Relaxed structures: ZnCuAl4O8

Hydrostatic pressure was applied to ZnCuAl4O8. The atoms and the lattice relaxed at each pressure.

ZnCuAl4O8 (F-43m), at 2 GPa, spin-polarized, relaxed in r2SCAN (VASP):
{"group": "F-43m", "cell": {"a": 8.053}, "sites": [["Al", "16e", 0.1253, 0.1253, 0.8747], ["Cu", "4c", 0.25, 0.25, 0.25], ["O", "16e", 0.1106, 0.1106, 0.1106], ["O", "16e", 0.1392, 0.1392, 0.6392], ["Zn", "4b", 0, 0, 0.5]]}

ZnCuAl4O8 (F-43m), at 2 GPa, spin-polarized, relaxed in PBEsol (Quantum ESPRESSO):
{"group": "F-43m", "cell": {"a": 8.069}, "sites": [["Al", "16e", 0.1254, 0.1254, 0.8746], ["Cu", "4c", 0.25, 0.25, 0.25], ["O", "16e", 0.111, 0.111, 0.111], ["O", "16e", 0.1389, 0.1389, 0.6389], ["Zn", "4b", 0, 0, 0.5]]}

ZnCuAl4O8 (F-43m), at 4 GPa, spin-polarized, relaxed in r2SCAN (VASP):
{"group": "F-43m", "cell": {"a": 8.029}, "sites": [["Al", "16e", 0.1253, 0.1253, 0.8747], ["Cu", "4c", 0.25, 0.25, 0.25], ["O", "16e", 0.1107, 0.1107, 0.1107], ["O", "16e", 0.1391, 0.1391, 0.6391], ["Zn", "4b", 0, 0, 0.5]]}

ZnCuAl4O8 (F-43m), at 4 GPa, spin-polarized, relaxed in PBEsol (Quantum ESPRESSO):
{"group": "F-43m", "cell": {"a": 8.043}, "sites": [["Al", "16e", 0.1254, 0.1254, 0.8746], ["Cu", "4c", 0.25, 0.25, 0.25], ["O", "16e", 0.1111, 0.1111, 0.1111], ["O", "16e", 0.1388, 0.1388, 0.6388], ["Zn", "4b", 0, 0, 0.5]]}

ZnCuAl4O8 (F-43m), at 8 GPa, spin-polarized, relaxed in r2SCAN (VASP):
{"group": "F-43m", "cell": {"a": 7.984}, "sites": [["Al", "16e", 0.1253, 0.1253, 0.8747], ["Cu", "4c", 0.25, 0.25, 0.25], ["O", "16e", 0.1108, 0.1108, 0.1108], ["O", "16e", 0.139, 0.139, 0.639], ["Zn", "4b", 0, 0, 0.5]]}

ZnCuAl4O8 (F-43m), at 8 GPa, spin-polarized, relaxed in PBEsol (Quantum ESPRESSO):
{"group": "F-43m", "cell": {"a": 7.996}, "sites": [["Al", "16e", 0.1253, 0.1253, 0.8747], ["Cu", "4c", 0.25, 0.25, 0.25], ["O", "16e", 0.1112, 0.1112, 0.1112], ["O", "16e", 0.1386, 0.1386, 0.6386], ["Zn", "4b", 0, 0, 0.5]]}
